Ca2MnO3 (P-3m1)

The starting structure is a calculated one from the Open Quantum Materials Database.

The geometry is from PBEsol (VASP, 520 eV cutoff) under symmetry constraints. Single-point runs followed with the hybrid HSE06 (VASP). Values from the machine-learned potential PET-OMat-S follow a separate relaxation.

Computing times, on virtual CPUs of a shared Intel Xeon server
Method | k-points | One run
PBEsol (VASP) | 14×14×5 | not given
r2SCAN (GPAW) | 14×14×5 | 5.1 min on 8 CPUs
TM (VASP) | 14×14×5 | not given
B3LYP (VASP) | 8×8×3 | not given
HSE06 (VASP) | 8×8×3 | not given
RPA@r2SCAN (VASP) | n/a | not given
PET-OMat-S | n/a | under 1 s on 1 CPU
PBEsol+DMFT (w2dynamics) | 16×16×6 | not given
One run is the wall time to compute the 6-atom cell from scratch, at fixed geometry with those k-points, plus any analysis of its bands, orbitals and charges, which differs between methods. The RPA's time for a cell covers about twenty starts of its program, on the primitive cell and several k-meshes, which count as one run. DMFT's k-points and times are for primitive cells, which can have fewer atoms, and one run covers its bands and all the iterations of its loop.

The formation energy's elemental references include antiferromagnetic fcc Mn. The spins were started parallel, and another order may lie lower. A review of the runs doubts the spin moment per atom, band gap and formation energy from TM (VASP), as the run may have ended in a false, metastable or unconverged electronic or spin state.

Property | Method and value
Band gap (eV) | PBEsol gives 0.74, HSE06 gives 3.48
Formation energy (eV/atom) | PBEsol gives −2.436
Spin moment per atom (μB) | PBEsol gives 0.83, HSE06 gives 0.83
Volume per atom (Å³) | PBEsol gives 12.53, PET-OMat-S gives 13.16

In PBEsol the valence edge is mainly Mn d and O p; the conduction edge is mainly Mn d. TM in the program VASP disagrees on the spin moment per atom, giving 0.17 μB. Dynamical mean-field theory (PBEsol+DMFT in w2dynamics; U = 6.8 eV and J = 0.76 eV on Mn d; a static U of 8 eV on O p) describes the paramagnet at 600 K. Such results depend on U and J, and a gap is typically 0.6 eV off. The paramagnet is an insulator, whose states are 59% Mn d just below the gap and 13% just above. It has a gap of about 4.8 eV and unscreened d moments of up to 4.9 μB.

At 0 K, PBEsol finds no imaginary vibration at the zone centre. The RPA's numerical error is about 5 meV per atom in a crystal with a clear gap and 15 in one without (40 in a magnetic metal), or at times three times that, so it doesn't resolve smaller differences. Its formation energies count from magnetic elements whose own energies can be 0.1 to 0.2 eV per atom off. In RPA@r2SCAN (VASP), at the PBEsol geometry and so with some strain energy, this crystal's formation energy from the elements is −2.802 eV/atom.

data_Ca2MnO3
_symmetry_space_group_name_H-M 'P-3m1'
_symmetry_Int_Tables_number 164
_cell_length_a 3.305
_cell_length_b 3.305
_cell_length_c 7.946
_cell_angle_alpha 90
_cell_angle_beta 90
_cell_angle_gamma 120
loop_
_atom_site_label
_atom_site_fract_x
_atom_site_fract_y
_atom_site_fract_z
O1 0 0 0.5
O2 0.6667 0.3333 0.1518
Ca1 0.3333 0.6667 0.3242
Mn1 0 0 0